Relaxed structures: Sc2CuSe4

In Sc2CuSe4, one Se atom in 16 was replaced by Cl or Br. All runs used one cell of 28 atoms, in which the atoms and the lattice relaxed.

Sc2CuSe4 (I41/amd), relaxed in r2SCAN:
{"group": "I4_1/amd", "origin": 2, "cell": {"a": 7.692, "c": 10.896}, "sites": [["Cu", "4a", 0, 0.25, 0.875], ["Sc", "8d", 0, 0, 0.5], ["Se", "16h", 0, 0.0051, 0.2527]]}

Sc2CuSe4 (I41/amd), relaxed in PBEsol:
{"group": "I4_1/amd", "origin": 2, "cell": {"a": 7.605, "c": 10.779}, "sites": [["Cu", "4a", 0, 0.25, 0.875], ["Sc", "8d", 0, 0, 0.5], ["Se", "16h", 0, 0.0039, 0.2523]]}

Cl substituting for Se in Sc2CuSe4 (I41/amd), 1 in 16, relaxed in r2SCAN:
28
Lattice="0 5.4407 -5.4407 0.0172 5.4561 5.4561 10.9215 0.0171 0.0171" pbc="T T T"
Se 1.34 4.123 -4.098
Se 6.887 4.075 -4.05
Sc 9.576 4.092 -4.022
Cu 2.737 2.726 -2.715
Se 6.887 1.391 -1.366
Sc 6.813 4.085 -1.356
Se 9.528 4.079 -1.362
Se 1.401 6.869 -1.362
Se 1.34 1.343 -1.318
Sc 9.576 1.418 -1.349
Se 4.126 4.121 -1.32
Sc 4.09 6.814 -1.336
Se 6.785 6.775 -1.281
Cu 5.465 0.015 0.015
Cu 0.017 5.452 0.012
Se 9.624 1.336 1.336
Se 6.785 4.16 1.335
Sc 1.389 1.384 1.384
Se 4.074 1.406 1.406
Se 1.401 4.078 1.429
Sc 4.09 4.105 1.373
Se 4.154 6.8 1.359
Sc 6.859 6.846 1.405
Se 9.556 6.867 1.426
Cu 7.884 2.429 2.429
Sc 1.432 4.112 4.112
Se 4.09 4.075 4.075
Cl 9.705 4.226 4.226

Cl substituting for Se in Sc2CuSe4 (I41/amd), 1 in 16, relaxed in PBEsol:
28
Lattice="0 5.3854 -5.3854 -0.011 5.3746 5.3746 10.7938 -0.0111 -0.0111" pbc="T T T"
Se 6.791 4.027 -4.022
Sc 9.45 4.021 -4.021
Se 6.791 1.363 -1.358
Sc 9.45 1.365 -1.365
Sc 6.735 4.031 -1.354
Se 9.418 4.004 -1.381
Se 1.37 6.759 -1.369
Se 4.071 4.054 -1.332
Sc 4.036 6.722 -1.348
Se 6.707 6.699 -1.305
Cu 5.404 0.003 0.003
Cu 0.003 5.383 -0.002
Sc 1.361 1.346 1.346
Se 9.493 1.296 1.296
Sc 4.036 4.037 1.337
Se 6.707 4.08 1.313
Se 4.076 6.707 1.322
Se 1.307 9.431 1.307
Se 4.022 1.366 1.366
Se 1.37 4.017 1.373
Sc 6.751 6.738 1.353
Se 9.424 6.741 1.356
Cu 7.906 2.491 2.491
Cu 2.681 8.06 2.675
Sc 1.372 4.029 4.029
Se 4.012 4.012 4.012
Se 1.307 6.692 4.046
Cl 9.524 4.098 4.098

Cl substituting for Se in Sc2CuSe4 (I41/amd), 1 in 16, relaxed in HSE06:
28
Lattice="0 5.4528 -5.4528 0.0194 5.4717 5.4717 10.9529 0.0193 0.0193" pbc="T T T"
Se 1.336 4.142 -4.114
Se 6.915 4.075 -4.046
Sc 9.605 4.104 -4.03
Cu 2.748 2.736 -2.717
Se 6.915 1.407 -1.378
Sc 6.836 4.096 -1.357
Se 9.549 4.082 -1.37
Se 1.42 6.897 -1.371
Se 1.336 1.339 -1.311
Sc 9.605 1.423 -1.349
Se 4.149 4.142 -1.311
Sc 4.104 6.833 -1.335
Se 6.793 6.782 -1.268
Cu 5.483 0.016 0.016
Cu 0.015 5.465 0.012
Se 9.663 1.331 1.331
Se 6.793 4.184 1.329
Sc 1.393 1.389 1.389
Se 4.075 1.42 1.42
Se 1.42 4.082 1.444
Sc 4.104 4.118 1.38
Se 4.178 6.811 1.358
Sc 6.882 6.866 1.413
Se 9.578 6.898 1.445
Cu 7.878 2.409 2.409
Sc 1.437 4.126 4.126
Se 4.095 4.079 4.079
Cl 9.752 4.254 4.254

Cl substituting for Se in Sc2CuSe4 (I41/amd), 1 in 16, relaxed in HSE12s:
28
Lattice="0 5.4615 -5.4615 0.016 5.4751 5.4751 10.9631 0.016 0.016" pbc="T T T"
Se 1.332 4.151 -4.128
Se 6.926 4.075 -4.05
Sc 9.614 4.107 -4.042
Cu 2.749 2.739 -2.723
Se 6.926 1.412 -1.386
Sc 9.614 1.42 -1.354
Sc 6.843 4.101 -1.361
Se 9.553 4.079 -1.383
Se 1.423 6.908 -1.382
Se 1.332 1.334 -1.31
Se 4.158 4.15 -1.311
Sc 4.107 6.84 -1.341
Se 6.795 6.785 -1.272
Cu 5.488 0.014 0.014
Cu 0.013 5.47 0.009
Se 9.672 1.324 1.324
Se 6.795 4.19 1.324
Sc 1.391 1.388 1.388
Se 4.073 1.424 1.424
Se 1.423 4.079 1.447
Sc 4.107 4.12 1.379
Se 4.183 6.812 1.351
Sc 6.884 6.87 1.408
Se 9.58 6.906 1.444
Cu 7.899 2.423 2.423
Sc 1.432 4.127 4.127
Se 4.091 4.076 4.076
Cl 9.759 4.256 4.256

Br substituting for Se in Sc2CuSe4 (I41/amd), 1 in 16, relaxed in r2SCAN:
28
Lattice="0 5.4536 -5.4536 0.0002 5.453 5.453 10.9319 0.0002 0.0002" pbc="T T T"
Se 1.332 4.126 -4.119
Se 6.887 4.071 -4.061
Sc 9.578 4.092 -4.005
Se 6.887 1.393 -1.382
Sc 9.578 1.448 -1.362
Sc 6.808 4.085 -1.369
Se 9.527 4.095 -1.358
Sc 4.092 6.809 -1.359
Se 1.403 6.87 -1.382
Se 1.332 1.335 -1.328
Se 4.121 4.115 -1.339
Se 6.782 6.773 -1.31
Cu 5.485 0.014 0.014
Cu 0.026 5.481 0.028
Se 9.621 1.315 1.315
Se 6.782 4.143 1.319
Se 4.143 6.793 1.339
Sc 1.383 1.374 1.374
Se 4.071 1.395 1.395
Se 1.403 4.072 1.417
Sc 4.092 4.095 1.355
Sc 6.844 6.834 1.381
Se 9.546 6.864 1.411
Cu 7.957 2.488 2.488
Cu 2.729 8.172 2.718
Sc 1.466 4.102 4.102
Se 4.108 4.061 4.061
Br 9.597 4.106 4.106

Br substituting for Se in Sc2CuSe4 (I41/amd), 1 in 16, relaxed in PBEsol:
28
Lattice="0 5.3962 -5.3962 -0.0144 5.3808 5.3808 10.8133 -0.0145 -0.0145" pbc="T T T"
Se 6.802 4.027 -4.031
Sc 9.466 4.034 -3.982
Se 6.802 1.366 -1.37
Sc 9.466 1.414 -1.363
Sc 6.734 4.035 -1.362
Se 9.422 4.041 -1.356
Sc 4.043 6.724 -1.36
Se 1.377 6.773 -1.375
Se 4.069 4.054 -1.342
Se 6.709 6.699 -1.321
Cu 5.427 0.008 0.008
Cu 0.016 5.414 0.018
Sc 1.359 1.347 1.347
Se 9.503 1.29 1.29
Sc 4.043 4.037 1.328
Se 6.709 4.076 1.302
Se 4.08 6.711 1.314
Sc 6.755 6.74 1.343
Se 1.302 9.447 1.302
Se 4.025 1.362 1.362
Se 1.377 4.021 1.376
Se 9.434 6.758 1.362
Cu 7.941 2.517 2.517
Cu 2.677 8.064 2.668
Sc 1.431 4.036 4.036
Se 4.055 4.007 4.007
Br 9.465 4.021 4.021
Se 1.302 6.699 4.05

Br substituting for Se in Sc2CuSe4 (I41/amd), 1 in 16, relaxed in HSE06:
28
Lattice="0 5.4674 -5.4674 0.0001 5.4669 5.4669 10.9628 0.0001 0.0001" pbc="T T T"
Se 1.328 4.146 -4.137
Se 6.915 4.073 -4.058
Sc 9.607 4.102 -4.018
Se 6.915 1.409 -1.395
Sc 9.607 1.449 -1.365
Sc 6.831 4.096 -1.371
Se 9.545 4.097 -1.371
Sc 4.104 6.829 -1.361
Se 1.422 6.898 -1.393
Se 1.328 1.33 -1.321
Se 4.145 4.136 -1.331
Se 6.789 6.78 -1.299
Cu 5.502 0.015 0.015
Cu 0.024 5.494 0.027
Se 9.661 1.307 1.307
Se 6.789 4.169 1.313
Se 4.166 6.803 1.335
Sc 1.387 1.378 1.378
Se 4.072 1.409 1.409
Se 1.422 4.074 1.431
Sc 4.104 4.107 1.361
Sc 6.867 6.855 1.387
Se 9.566 6.893 1.426
Cu 7.945 2.458 2.458
Cu 2.74 8.196 2.728
Sc 1.465 4.114 4.114
Se 4.111 4.063 4.063
Br 9.639 4.13 4.13

Br substituting for Se in Sc2CuSe4 (I41/amd), 1 in 16, relaxed in HSE12s:
28
Lattice="0 5.4761 -5.4761 -0.0015 5.4713 5.4713 10.975 -0.0015 -0.0015" pbc="T T T"
Se 6.928 4.074 -4.061
Se 1.325 4.157 -4.15
Sc 9.618 4.108 -4.027
Se 6.928 1.415 -1.402
Sc 9.618 1.449 -1.368
Sc 6.84 4.102 -1.374
Se 9.551 4.096 -1.38
Sc 4.108 6.837 -1.366
Se 1.427 6.912 -1.403
Se 1.325 1.327 -1.32
Se 4.154 4.146 -1.33
Se 6.793 6.785 -1.3
Cu 5.509 0.013 0.013
Cu 0.024 5.501 0.025
Se 9.674 1.303 1.303
Se 6.793 4.176 1.309
Se 4.174 6.805 1.329
Sc 1.387 1.379 1.379
Se 4.072 1.414 1.414
Se 1.427 4.073 1.436
Sc 4.108 4.111 1.361
Sc 6.873 6.86 1.384
Se 9.571 6.904 1.428
Cu 7.955 2.462 2.462
Cu 2.74 8.204 2.728
Sc 1.464 4.117 4.117
Se 4.109 4.061 4.061
Br 9.652 4.135 4.135
